Relaxed structures: SrMgCu10

One point defect at a time was put into SrMgCu10: Cu vacancy (site 3 of 5); Cu vacancy (site 5 of 5); Cu interstitial. The perfect cell has 24 atoms. Its lattice was held, and the atoms relaxed.

SrMgCu10 (Pmmm), relaxed in r2SCAN:
{"group": "Pmmm", "cell": {"a": 4.054, "b": 4.99, "c": 8.647}, "sites": [["Cu", "1d", 0.5, 0, 0.5], ["Cu", "1f", 0.5, 0.5, 0], ["Cu", "2q", 0, 0, 0.3471], ["Cu", "2r", 0, 0.5, 0.1894], ["Cu", "4v", 0.5, 0.2545, 0.2602], ["Mg", "1g", 0, 0.5, 0.5], ["Sr", "1a", 0, 0, 0]]}

A neutral Cu vacancy (site 3 of 5) in SrMgCu10 (Pmmm), 24-atom cell, relaxed in r2SCAN:
{"group": "Fmm2", "cell": {"a": 8.107, "b": 9.98, "c": 17.295}, "sites": [["Cu", "4a", 0, 0, 0.1732], ["Cu", "4a", 0, 0, 0.3247], ["Cu", "4a", 0, 0, 0.6719], ["Cu", "8b", 0.25, 0.25, 0.0001], ["Cu", "8c", 0, 0.2456, 0.4077], ["Cu", "8c", 0, 0.2469, 0.0942], ["Cu", "8d", 0.2429, 0, 0.7515], ["Cu", "16e", 0.2493, 0.1282, 0.3686], ["Cu", "16e", 0.2495, 0.1274, 0.6312], ["Mg", "8c", 0, 0.2418, 0.7518], ["Sr", "4a", 0, 0, 0.501], ["Sr", "4a", 0, 0, 0.9922]]}

A neutral Cu vacancy (site 3 of 5) in SrMgCu10 (Pmmm), 24-atom cell, relaxed in PBEsol:
{"group": "Fmm2", "cell": {"a": 8.065, "b": 9.928, "c": 17.182}, "sites": [["Cu", "4a", 0, 0, 0.1732], ["Cu", "4a", 0, 0, 0.3251], ["Cu", "4a", 0, 0, 0.6707], ["Cu", "8b", 0.25, 0.25, 0.0001], ["Cu", "8c", 0, 0.2453, 0.4088], ["Cu", "8c", 0, 0.2475, 0.0932], ["Cu", "8d", 0.242, 0, 0.7515], ["Cu", "16e", 0.2497, 0.1277, 0.8692], ["Cu", "16e", 0.2499, 0.1271, 0.6306], ["Mg", "8c", 0, 0.2413, 0.752], ["Sr", "4a", 0, 0, 0.5006], ["Sr", "4a", 0, 0, 0.9927]]}

A neutral Cu vacancy (site 5 of 5) in SrMgCu10 (Pmmm), 24-atom cell, relaxed in r2SCAN:
23
Lattice="-4.0537 4.99 0 -4.0537 -4.99 0 4.0537 0 8.6475" pbc="T T T"
Sr -8.073 0.009 0.022
Sr -4.088 0.009 0.022
Cu -2.027 2.474 0.019
Cu -4.031 -2.502 1.645
Cu -4.077 2.488 1.645
Cu -2.027 -1.322 2.225
Cu -2.027 1.232 2.244
Cu -2.027 3.653 2.342
Cu -4.05 -0.058 3.011
Cu -0.003 -0.058 3.011
Cu -2.027 -4.845 4.256
Cu -2.027 -0.02 4.318
Mg -4.051 2.474 4.33
Mg -0.002 2.474 4.33
Cu -4.061 0.011 5.632
Cu 0.007 0.011 5.632
Cu -2.027 3.749 6.344
Cu -2.027 -3.705 6.402
Cu -2.027 -1.257 6.405
Cu -2.027 1.285 6.388
Cu 0.003 -2.473 7.019
Cu -0.003 2.517 7.019
Cu 2.027 -2.424 8.618

A neutral Cu vacancy (site 5 of 5) in SrMgCu10 (Pmmm), 24-atom cell, relaxed in PBEsol:
23
Lattice="-4.0327 4.9639 0 -4.0327 -4.9639 0 4.0327 0 8.5911" pbc="T T T"
Sr -8.036 -0.001 0.018
Sr -4.062 -0.001 0.018
Cu -2.016 2.46 0.021
Cu -4.005 -2.502 1.618
Cu -4.06 2.462 1.618
Cu -2.016 -1.317 2.213
Cu -2.016 1.223 2.218
Cu -2.016 3.642 2.317
Cu -4.032 -0.043 2.976
Cu 0 -0.043 2.976
Cu -2.016 -4.8 4.223
Cu -2.016 -0.018 4.289
Mg -4.022 2.471 4.302
Mg -0.01 2.471 4.302
Cu -4.04 0.014 5.602
Cu 0.008 0.014 5.602
Cu -2.016 3.727 6.301
Cu -2.016 -3.69 6.373
Cu -2.016 -1.25 6.372
Cu -2.016 1.274 6.356
Cu 0.004 -2.465 6.993
Cu -0.004 2.499 6.993
Cu 2.016 -2.423 8.57

A neutral Cu interstitial in SrMgCu10 (Pmmm), 24-atom cell, relaxed in r2SCAN:
{"group": "Fmm2", "cell": {"a": 9.98, "b": 17.295, "c": 8.107}, "sites": [["Cu", "4a", 0, 0, 0.3336], ["Cu", "8c", 0, 0.1449, 0.499], ["Cu", "8c", 0, 0.1595, 0.0004], ["Cu", "8c", 0, 0.2499, 0.2505], ["Cu", "8d", 0.2466, 0, 0.2516], ["Cu", "16e", 0.1237, 0.1212, 0.2416], ["Cu", "16e", 0.1256, 0.1227, 0.7602], ["Cu", "16e", 0.2332, 0.0753, 0.5008], ["Mg", "4a", 0, 0, 0.0059], ["Mg", "4a", 0, 0, 0.6358], ["Sr", "8b", 0.25, 0.25, 0.0023]]}

A neutral Cu interstitial in SrMgCu10 (Pmmm), 24-atom cell, relaxed in PBEsol:
{"group": "Fmm2", "cell": {"a": 9.928, "b": 17.182, "c": 8.065}, "sites": [["Cu", "4a", 0, 0, 0.3332], ["Cu", "8c", 0, 0.1466, 0.4993], ["Cu", "8c", 0, 0.1605, 0.0004], ["Cu", "8c", 0, 0.2499, 0.2504], ["Cu", "8d", 0.2466, 0, 0.2516], ["Cu", "16e", 0.1238, 0.1217, 0.2418], ["Cu", "16e", 0.1259, 0.1232, 0.76], ["Cu", "16e", 0.2337, 0.0758, 0.5008], ["Mg", "4a", 0, 0, 0.0061], ["Mg", "4a", 0, 0, 0.6358], ["Sr", "8b", 0.25, 0.25, 0.0021]]}
